Relaxed structures: WAgCu

Films of WAgCu were cut with (100) or (110) faces. Each has the bulk's composition, and bare surfaces. The in-plane lattice was held at the bulk's, and all atoms relaxed.

WAgCu (I4mm), relaxed in PBEsol:
{"group": "I4mm", "cell": {"a": 2.72, "c": 11.733}, "sites": [["Ag", "2a", 0, 0, 0.0072], ["Cu", "2a", 0, 0, 0.6699], ["W", "2a", 0, 0, 0.3229]]}

The (100) surface of WAgCu (I4mm), 10.9 Å film, relaxed in r2SCAN:
24
Lattice="11.871 0 0 0 2.7288 0 0 0 22.5186" pbc="T T F"
Ag 5.927 1.364 6.424
Cu 2.193 1.364 6.608
W 9.709 1.364 6.701
Ag 0.152 2.729 7.555
Cu 7.792 2.729 7.77
W 3.903 2.729 7.979
W 9.716 1.364 9.121
Cu 1.979 1.364 9.224
Ag 6.11 1.364 9.301
Ag 0.037 2.729 10.452
W 3.852 2.729 10.51
Cu 7.985 2.729 10.643
Cu 2.049 1.364 11.875
W 9.787 1.364 12.009
Ag 5.972 1.364 12.067
Ag 0.174 2.729 13.217
Cu 7.915 2.729 13.294
W 3.781 2.729 13.397
W 9.838 1.364 14.54
Cu 1.857 1.364 14.749
Ag 6.087 1.364 14.963
W 3.774 2.729 15.817
Cu 8.129 2.729 15.911
Ag 11.863 2.729 16.094

The (100) surface of WAgCu (I4mm), 10.9 Å film, relaxed in PBEsol:
24
Lattice="11.7321 0 0 0 2.7196 0 0 0 22.5186" pbc="T T F"
Ag 5.876 1.36 6.461
Cu 2.156 1.36 6.626
W 9.579 1.36 6.707
Ag 0.132 2.719 7.593
Cu 7.701 2.719 7.822
W 3.865 2.719 7.985
W 9.632 1.36 9.129
Cu 1.962 1.36 9.231
Ag 6.012 1.36 9.316
Ag 0.046 2.719 10.461
W 3.811 2.719 10.53
Cu 7.887 2.719 10.631
Cu 2.021 1.36 11.887
W 9.677 1.36 11.989
Ag 5.912 1.36 12.058
Ag 0.146 2.719 13.203
Cu 7.828 2.719 13.288
W 3.766 2.719 13.39
W 9.731 1.36 14.534
Cu 1.835 1.36 14.696
Ag 5.998 1.36 14.925
W 3.713 2.719 15.812
Cu 8.022 2.719 15.893
Ag 0.01 2.719 16.058

The (110) surface of WAgCu (I4mm), 13.5 Å film, relaxed in r2SCAN:
21
Lattice="6.2412 0.0152 0 -1.2021 3.6672 0 0 0 24.5385" pbc="T T F"
Ag 5.53 1.813 6.346
Cu 3.139 3.06 6.542
W 2.066 0.677 6.696
W 1.379 2.483 8.358
Ag 4.937 3.649 8.382
Cu 3.764 1.234 8.478
Ag 5.559 1.822 10.339
Cu 3.097 3.046 10.326
W 1.99 0.652 10.377
Cu 3.723 1.22 12.269
W 1.387 2.485 12.269
Ag 4.92 3.643 12.269
W 1.99 0.652 14.162
Ag 5.559 1.822 14.2
Cu 3.097 3.046 14.212
Cu 3.764 1.234 16.061
W 1.379 2.483 16.181
Ag 4.937 3.649 16.157
W 2.066 0.677 17.842
Cu 3.139 3.06 17.996
Ag 5.53 1.813 18.193

The (110) surface of WAgCu (I4mm), 13.5 Å film, relaxed in PBEsol:
21
Lattice="6.1732 -0.0002 0 -1.198 3.6548 0 0 0 24.5385" pbc="T T F"
Ag 5.472 1.794 6.386
Cu 3.102 3.04 6.566
W 2.028 0.665 6.709
W 1.347 2.465 8.372
Ag 4.881 3.624 8.406
Cu 3.722 1.22 8.484
Ag 5.498 1.802 10.35
Cu 3.06 3.027 10.333
W 1.962 0.643 10.38
Cu 3.681 1.207 12.269
W 1.358 2.469 12.269
Ag 4.868 3.619 12.269
W 1.962 0.643 14.158
Ag 5.498 1.802 14.189
Cu 3.06 3.027 14.205
Cu 3.722 1.22 16.055
Ag 4.881 3.624 16.132
W 1.347 2.465 16.166
W 2.028 0.665 17.83
Cu 3.102 3.04 17.973
Ag 5.472 1.794 18.152
